Computed properties of CsKPt2O4 (Amm2)

The starting structure is a calculated one from the Open Quantum Materials Database.

Method
Our DFT code relaxed the cell in r2SCAN, with our DFT code's soft PAW datasets, plane waves to 500 eV, Gaussian smearing of 0.1 eV. That geometry also served for the hybrid HSE06 (our DFT code). A copy was also relaxed with PBEsol (our DFT code) and the machine-learned potential MACE-MPA-0.

Computing times, on virtual CPUs of a shared AMD EPYC server
Method | k-points | One run
r2SCAN (our DFT code) | 6×8×8 | 2.1 min on 1 CPU
r2SCAN (VASP) | 6×8×8 | not given
PBEsol (our DFT code) | 6×8×8 | 83 s on 1 CPU
r2SCAN (our DFT code, second run) | 6×8×8 | 68 s on 1 CPU
HSE06 (our DFT code) | 6×8×8 | 69 s on 8 CPUs
MACE-MPA-0 | n/a | under 1 s on 1 CPU
One run is the wall time to compute the 8-atom cell from scratch, at fixed geometry with those k-points, plus any analysis of its bands, orbitals and charges, which differs between methods.

HSE06 tends to make a metal's bands too wide and its moments too large, so a GGA is often nearer to measurement. The density of states is a broadened average over interpolated bands, and can be 20% or more from the value at the Fermi level itself.

Properties
Property | r2SCAN | HSE06 | PBEsol | MACE-MPA-0
Formation energy (eV/atom) | −1.023 | n/a | −0.961 | −1.065
Volume per atom (Å³) | 22.78 | n/a | 22.56 | 22.30
Bulk modulus (GPa) | n/a | n/a | n/a | 35
Density of states at E_F (states/eV per atom) | 0.57 | 0.44 | 0.57 | n/a
Highest phonon at Γ (cm⁻¹) | n/a | n/a | 632 | 509

It has no band gap in r2SCAN, and the states at the Fermi level are mainly O p and Pt d. It has none in HSE06 either.

Stability
At 0 K, PBEsol finds a vibration that is very soft or unstable.

Structure
The crystal is orthorhombic, Amm2 (No. 38), with a = 6.064 Å, b = 5.048 Å, c = 11.908 Å. Its sites are O 4c (0.247, 0, 0.5872), 4c (0.256, 0, 0.7972); K 2b (1/2, 0, 0.3892); Cs 2a (0, 0, 0.0022); Pt 2a (0, 0, 0.6949), 2b (1/2, 0, 0.6901).